Relaxed structures: NiC4N2H8O4

In NiC4N2H8O4, one O atom in 8 was replaced by F or Cl. All runs used one cell of 38 atoms, in which the atoms and the lattice relaxed.

NiC4N2H8O4 (C2/m), spin-polarized, relaxed in r2SCAN+rVV10:
{"group": "C2/m", "cell": {"a": 7.515, "b": 8.232, "c": 5.37, "beta": 109.4}, "sites": [["C", "4h", 0, 0.0941, 0.5], ["C", "4i", 0.1069, 0.5, 0.0615], ["H", "8j", 0.1505, 0.3921, 0.1844], ["H", "8j", 0.1588, 0.4002, 0.746], ["N", "4i", 0.2032, 0.5, 0.8631], ["Ni", "2a", 0, 0, 0], ["O", "8j", 0.0048, 0.1638, 0.2943]]}

NiC4N2H8O4 (C2/m), spin-polarized, relaxed in rVV10:
{"group": "C2/m", "cell": {"a": 7.572, "b": 8.221, "c": 5.474, "beta": 108.86}, "sites": [["C", "4h", 0, 0.0947, 0.5], ["C", "4i", 0.1063, 0.5, 0.0603], ["H", "8j", 0.1495, 0.3914, 0.1811], ["H", "8j", 0.1599, 0.3992, 0.7489], ["N", "4i", 0.2036, 0.5, 0.864], ["Ni", "2a", 0, 0, 0], ["O", "8j", 0.0033, 0.1658, 0.2956]]}

Cl substituting for O in NiC4N2H8O4 (C2/m), 1 in 8, spin-polarized, relaxed in r2SCAN+rVV10:
38
Lattice="-1.9229 -3.9839 -5.0955 -2.2777 4.5336 -5.3888 7.4842 -0.3233 0.0393" pbc="T T T"
N -2.225 0.64 -9.78
H 0.36 0.156 -9.256
H -2.1 -0.001 -8.999
O 2.8 1.456 -8.846
C 2.441 -0.705 -7.85
C 2.471 0.848 -7.804
O -1.814 3.2 -6.923
O 2.072 -1.308 -6.808
O 2.152 1.384 -6.709
H -0.399 0.942 -6.563
H -0.462 -0.702 -6.501
O -1.496 -2.591 -6.396
H 3 3.236 -6.362
H 4.589 -1.017 -6.171
H 4.63 0.764 -6.209
H 0.693 3.349 -6.022
N -0.316 0.137 -5.941
C 4.711 -0.116 -5.567
Ni 1.656 0.013 -5.271
Ni 5.195 4.139 -5.296
C -1.405 0.193 -4.951
C 2.521 -3.874 -4.829
H 2.655 -2.81 -4.645
N 3.624 -0.069 -4.576
H -1.29 1.097 -4.351
H -1.321 -0.677 -4.298
H 0.175 -2.951 -4.011
H 3.709 -0.875 -3.956
H 3.78 0.761 -4
O 4.707 2.737 -3.837
O 1.117 -1.164 -3.688
Cl 1.263 1.831 -3.722
C 0.781 -0.644 -2.566
C 0.723 0.787 -2.369
H 5.519 0.243 -1.46
H 2.881 0.501 -1.132
N 5.506 -0.358 -0.639
C 3.047 -0.155 -0.277

Cl substituting for O in NiC4N2H8O4 (C2/m), 1 in 8, spin-polarized, relaxed in rVV10:
38
Lattice="-1.9381 -4.0031 -5.2061 -2.272 4.4771 -5.4535 7.5564 -0.301 0.0166" pbc="T T T"
N -2.214 0.572 -9.958
H 0.399 0.088 -9.448
H -2.089 -0.086 -9.18
O 2.841 1.427 -9.017
C 2.492 -0.743 -7.992
C 2.514 0.817 -7.96
O -1.784 3.099 -7.017
O 2.121 -1.35 -6.938
O 2.19 1.37 -6.859
H -0.396 0.919 -6.669
O -1.51 -2.625 -6.559
H -0.455 -0.742 -6.599
H 3.046 3.189 -6.467
H 4.65 -1.055 -6.261
H 4.677 0.736 -6.329
H 0.715 3.309 -6.115
N -0.307 0.109 -6.04
C 4.771 -0.139 -5.67
Ni 1.691 -0.015 -5.368
Ni 5.269 4.098 -5.386
C 2.543 -3.877 -4.957
C -1.402 0.168 -5.036
H 2.685 -2.809 -4.77
N 3.682 -0.083 -4.66
H -1.301 -0.696 -4.368
H -1.284 1.087 -4.448
H 0.186 -2.958 -4.11
H 3.838 0.76 -4.087
H 3.767 -0.893 -4.031
O 4.78 2.698 -3.871
Cl 1.294 1.81 -3.786
O 1.146 -1.215 -3.742
C 0.805 -0.677 -2.61
C 0.74 0.756 -2.421
H 5.568 0.272 -1.488
H 2.899 0.533 -1.151
N 5.551 -0.344 -0.667
C 3.072 -0.135 -0.298
